Crystal record: SrTiPt2Al (I-4m2)

The starting structure is a calculated one from the Alexandria database (agm005017416).

Structure relaxed by r2SCAN in our DFT code. Relaxed separately: the hybrid HSE06 (our DFT code), PBEsol (our DFT code) and the machine-learned potential PET-MAD-S 1.6.

Computing times, on virtual CPUs of a shared AMD EPYC server
Method | k-points | One run
r2SCAN (our DFT code) | 8×8×8 | 43 s on 1 CPU
r2SCAN (VASP) | 8×8×8 | not given
PBEsol (our DFT code) | 8×8×8 | 31 s on 1 CPU
rSCAN (GPAW) | 8×8×8 | not given
HSE06 (our DFT code) | 7×7×7 | 40 s on 4 CPUs
PET-MAD-S 1.6 | n/a | under 1 s on 1 CPU
PBEsol+DMFT (w2dynamics) | 10×10×10 | not given
One run is the wall time to compute the 5-atom cell from scratch, at fixed geometry with those k-points, plus any analysis of its bands, orbitals and charges, which differs between methods. DMFT's k-points and times are for primitive cells, which can have fewer atoms, and one run covers its bands and all the iterations of its loop.

HSE06 tends to make a metal's bands too wide and its moments too large, so a GGA is often nearer to measurement. The density of states is a broadened average over interpolated bands, and can be 20% or more from the value at the Fermi level itself.

Formation energy (eV/atom): r2SCAN gives −0.960, HSE06 gives −0.934, PBEsol gives −0.849, PET-MAD-S 1.6 gives −0.998
Volume per atom (Å³): r2SCAN gives 20.23, HSE06 gives 20.19, PBEsol gives 19.79, PET-MAD-S 1.6 gives 20.34
Bulk modulus (GPa): HSE06 gives 103, PBEsol gives 110, PET-MAD-S 1.6 gives 97
Density of states at E_F (states/eV per atom): r2SCAN gives 0.96, HSE06 gives 0.72, PBEsol gives 1.04
Shear modulus (GPa): PBEsol gives 30, PET-MAD-S 1.6 gives 37
Debye temperature from elasticity (K): PBEsol gives 224, PET-MAD-S 1.6 gives 248

It has no band gap in r2SCAN. It has none in HSE06 either. Dynamical mean-field theory (PBEsol+DMFT in w2dynamics; U = 3.7 eV and J = 0.57 eV on Ti d) describes the paramagnet at 600 K. Such results depend on U and J. The paramagnet is a Fermi liquid. It has a mass enhancement of 1.1 and no large unscreened d moment.

At 0 K, r2SCAN finds no imaginary vibration at the zone centre.

The crystal is tetragonal (I-4m2). Its primitive cell in JSON:
{"lattice_angstrom": [[0.0, -4.1996, 0.0], [-4.1996, 0.0, 0.0], [2.0998, -2.0998, -5.7353]], "species": ["Al", "Ti", "Sr", "Pt", "Pt"], "fractional": [[0.75, 0.75, 0.5], [0.25, 0.25, 0.5], [0.0, 0.0, 0.0], [0.3796, 0.6204, 0.2407], [0.6204, 0.3796, 0.7593]]}